Relaxed structures: Cd3ZnS4

One point defect at a time was put into Cd3ZnS4: Cd-on-Zn antisite; Cd vacancy (site 1 of 3); Cd vacancy (site 2 of 3). The perfect cell has 32 atoms. Its lattice was held, and the atoms relaxed.

Cd3ZnS4 (P3m1), relaxed in PBEsol (VASP):
{"group": "P3m1", "cell": {"a": 4.031, "c": 13.29}, "sites": [["Cd", "1a", 0, 0, 0.2605], ["Cd", "1a", 0, 0, 0.743], ["Cd", "1c", "2/3", "1/3", 0.0015], ["S", "1a", 0, 0, 0.4504], ["S", "1a", 0, 0, 0.9321], ["S", "1c", "2/3", "1/3", 0.1907], ["S", "1c", "2/3", "1/3", 0.6741], ["Zn", "1c", "2/3", "1/3", 0.4995]]}

A neutral Cd-on-Zn antisite in Cd3ZnS4 (P3m1), 32-atom cell, relaxed in PBEsol (VASP):
{"group": "P3m1", "cell": {"a": 8.062, "c": 13.29}, "sites": [["Cd", "1a", 0, 0, 0.0019], ["Cd", "1a", 0, 0, 0.4977], ["Cd", "1c", "2/3", "1/3", 0.2633], ["Cd", "1c", "2/3", "1/3", 0.7413], ["Cd", "3d", 0.1682, 0.3364, 0.2569], ["Cd", "3d", 0.1687, 0.3373, 0.7457], ["Cd", "3d", 0.5011, 0.0022, 0.0012], ["S", "1a", 0, 0, 0.1915], ["S", "1a", 0, 0, 0.686], ["S", "1c", "2/3", "1/3", 0.4525], ["S", "1c", "2/3", "1/3", 0.9302], ["S", "3d", 0.0007, 0.5003, 0.6741], ["S", "3d", 0.1671, 0.3342, 0.9343], ["S", "3d", 0.1754, 0.3508, 0.446], ["S", "3d", 0.5018, 0.0035, 0.1896], ["Zn", "3d", 0.0016, 0.5008, 0.4997]]}

A neutral Cd vacancy (site 1 of 3) in Cd3ZnS4 (P3m1), 32-atom cell, spin-polarized, relaxed in PBEsol (VASP):
{"group": "P3m1", "cell": {"a": 8.062, "c": 13.29}, "sites": [["Cd", "1a", 0, 0, 0.7425], ["Cd", "1b", "1/3", "2/3", 0.0021], ["Cd", "3d", 0.3313, 0.1656, 0.0095], ["Cd", "3d", 0.5001, 0.0002, 0.7433], ["Cd", "3d", 0.5043, 0.0086, 0.256], ["S", "1a", 0, 0, 0.4464], ["S", "1a", 0, 0, 0.9319], ["S", "1b", "1/3", "2/3", 0.1913], ["S", "1b", "1/3", "2/3", 0.673], ["S", "3d", 0.3136, 0.1568, 0.1958], ["S", "3d", 0.3335, 0.1667, 0.6729], ["S", "3d", 0.5003, 0.0006, 0.4484], ["S", "3d", 0.5014, 0.0029, 0.9335], ["Zn", "1b", "1/3", "2/3", 0.4954], ["Zn", "3d", 0.3249, 0.1624, 0.4952]]}

A neutral Cd vacancy (site 2 of 3) in Cd3ZnS4 (P3m1), 32-atom cell, relaxed in PBEsol (VASP):
{"group": "P3m1", "cell": {"a": 8.062, "c": 13.29}, "sites": [["Cd", "1a", 0, 0, 0.2618], ["Cd", "1b", "1/3", "2/3", 0.9967], ["Cd", "3d", 0.0003, 0.5002, 0.2611], ["Cd", "3d", 0.3185, 0.1593, 0.9985], ["Cd", "3d", 0.5047, 0.0095, 0.7392], ["S", "1a", 0, 0, 0.4509], ["S", "1a", 0, 0, 0.9167], ["S", "1b", "1/3", "2/3", 0.1884], ["S", "1b", "1/3", "2/3", 0.677], ["S", "3d", 0.3145, 0.1572, 0.6789], ["S", "3d", 0.3331, 0.1665, 0.1895], ["S", "3d", 0.5002, 0.0004, 0.4518], ["S", "3d", 0.5017, 0.0034, 0.9312], ["Zn", "1b", "1/3", "2/3", 0.5019], ["Zn", "3d", 0.3322, 0.1661, 0.5067]]}
